Orthorhombic Ca2FeCuO4 from first principles

Ca2FeCuO4 was derived from CaCuO2 (P4/mmm) by replacing 50% of the Cu by Cd in an ordered pattern, then replacing Cd by Fe.

VASP relaxed the cell in r2SCAN, with PBE PAW potentials (O, Ca_sv, Fe, Cu), a 520 eV cutoff, Gaussian smearing of 0.1 eV. That geometry also served for TPSS (VASP). A copy was also relaxed with PBEsol (VASP).

Computing times, on virtual CPUs of a shared AMD EPYC server
Method | k-points | One run
r2SCAN (VASP) | 8×8×10 | 6.6 min on 12 CPUs
PBEsol (VASP) | 8×8×10 | 3.3 min on 4 CPUs
TPSS (VASP) | 8×8×10 | 17 min on 6 CPUs
One run is the wall time to compute the 8-atom cell from scratch, at fixed geometry with those k-points, plus any analysis of its bands, orbitals and charges, which differs between methods.

r2SCAN tends to overstate a metal's moments. r2SCAN often misses the gap of magnetic compounds like this one. Optical values are for the mean permittivity over polarisations, from direct transitions, broadened by 0.1 eV or more, and lack excitons, local fields and phonons. They have a k-mesh of their own (12×12×14), which can leave them a few per cent off. Free electrons have Gaussian fillings of 0.2 eV here, and an assumed damping of 0.1 eV. In tests on transparent crystals, the index at 589 nm was typically 11% too high in PBEsol and 6% too high in r2SCAN. In tests on known metals, the reflectance of orange or red light was typically 5 points off, but up to 30 in coloured ones such as copper and gold. Where d or f shells are partly filled, semilocal DFT can put their empty levels several eV too low, or make an insulator a metal, and the spectrum is then far off. In tests on known crystals, the index and extinction at 193 nm were typically 0.1 off, and at times 0.6. Bulk Ca2FeCuO4 was computed with parallel spins. At its relaxed geometry under PBEsol, one antiparallel start ends about 125 meV per magnetic atom higher, and no other order was tried. That test may not hold for r2SCAN, which finds much larger moments.

Formation energy (eV/atom): r2SCAN gives −2.182, PBEsol gives −1.996
Spin moment per atom (μB): r2SCAN gives 0.40, PBEsol gives 0.39, TPSS gives 0.41
Volume per atom (Å³): r2SCAN gives 11.99, PBEsol gives 11.61
Reflectance at 589 nm (%): r2SCAN gives 10.3, PBEsol gives 16.7
Refractive index at 589 nm: r2SCAN gives 1.85, PBEsol gives 2.15
Extinction coefficient at 193 nm: r2SCAN gives 0.72, PBEsol gives 0.71

It has no band gap in r2SCAN, and the states at the Fermi level are mainly Cu d and O p. PBEsol+DMFT in the program w2dynamics has no result, as it moved more charge than its fixed density allows.

The crystal is orthorhombic (Cmmm). Its primitive cell in POSCAR format:
Ca2FeCuO4
1.0
-3.9083 0 -3.1794
3.9083 0 -3.1794
0 -3.8588 0
O Ca Fe Cu
4 2 1 1
Direct
0.7384 0.7616 0.5
0.2616 0.2384 0.5
0.5 0 0
0 0.5 0
0 0 0
0.5 0.5 0
0.5 0 0.5
0 0.5 0.5